Crystal record: Mn2Ni3Ge (P63/mmc)

Mn2Ni3Ge was derived from Hf2Co3Ge (P63/mmc) by replacing Hf by Mn, then replacing Co by Ni.

How was it computed?
Structure relaxed by r2SCAN in a DFT program. Relaxed separately: the hybrid HSE06 and PBEsol.

Computing times, on virtual CPUs of a shared AMD EPYC server
Method | k-points | One run
r2SCAN | 8×8×5 | 1.8 min on 1 CPU
PBEsol | 8×8×5 | 68 s on 1 CPU
r2SCAN (second run) | 8×8×5 | 64 s on 1 CPU
HSE06 | 8×8×5 | 61 s on 16 CPUs
HSE12s | 8×8×5 | 1.9 min on 16 CPUs
PBEsol+DMFT (w2dynamics) | 10×10×6 | not given
One run is the wall time to compute the 12-atom cell from scratch, at fixed geometry with those k-points, plus any analysis of its bands, orbitals and charges, which differs between methods. DMFT's k-points and times are for primitive cells, which can have fewer atoms, and one run covers its bands and all the iterations of its loop.

r2SCAN tends to overstate a metal's moments. The formation energy's elemental references include antiferromagnetic fcc Mn. HSE06 tends to make a metal's bands too wide and its moments too large, so a GGA is often nearer to measurement. Bulk Mn2Ni3Ge was computed with parallel spins. At its relaxed geometry under PBEsol, the lower of two antiparallel starts ends within 15 meV per magnetic atom, so the true order is left open.

Where are the atoms?
data_Mn2Ni3Ge
_symmetry_space_group_name_H-M 'P63/mmc'
_symmetry_Int_Tables_number 194
_cell_length_a 4.827
_cell_length_b 4.827
_cell_length_c 7.445
_cell_angle_alpha 90
_cell_angle_beta 90
_cell_angle_gamma 120
loop_
_atom_site_label
_atom_site_fract_x
_atom_site_fract_y
_atom_site_fract_z
Ni1 0.3435 0.1717 0.25
Ge1 0 0 0
Mn1 0.3333 0.6667 0.0642

What does the calculation predict?
Property | Method and value
Formation energy (eV/atom) | r2SCAN gives −0.315, HSE06 gives −0.355, PBEsol gives −0.132
Spin moment per atom (μB) | r2SCAN gives 1.48, HSE06 gives 1.59, PBEsol gives 1.38
Volume per atom (Å³) | r2SCAN gives 12.52, HSE06 gives 12.96, PBEsol gives 12.08
Bulk modulus (GPa) | r2SCAN gives 158, PBEsol gives 168

It has no band gap in r2SCAN. It has none in HSE06 or HSE12s either. Dynamical mean-field theory (PBEsol+DMFT in w2dynamics; U = 6 eV and J = 0.76 eV on Mn d; U = 8.5 eV and J = 0.93 eV on Ni d) describes the paramagnet at 600 K. Such results depend on U and J. The paramagnet is a bad metal, in which d electrons of Mn scatter too strongly to form quasiparticles, so it has no mass enhancement. It has unscreened d moments of up to 3.7 μB.

What is known of its stability?
At 0 K, PBEsol finds no imaginary vibration at the zone centre.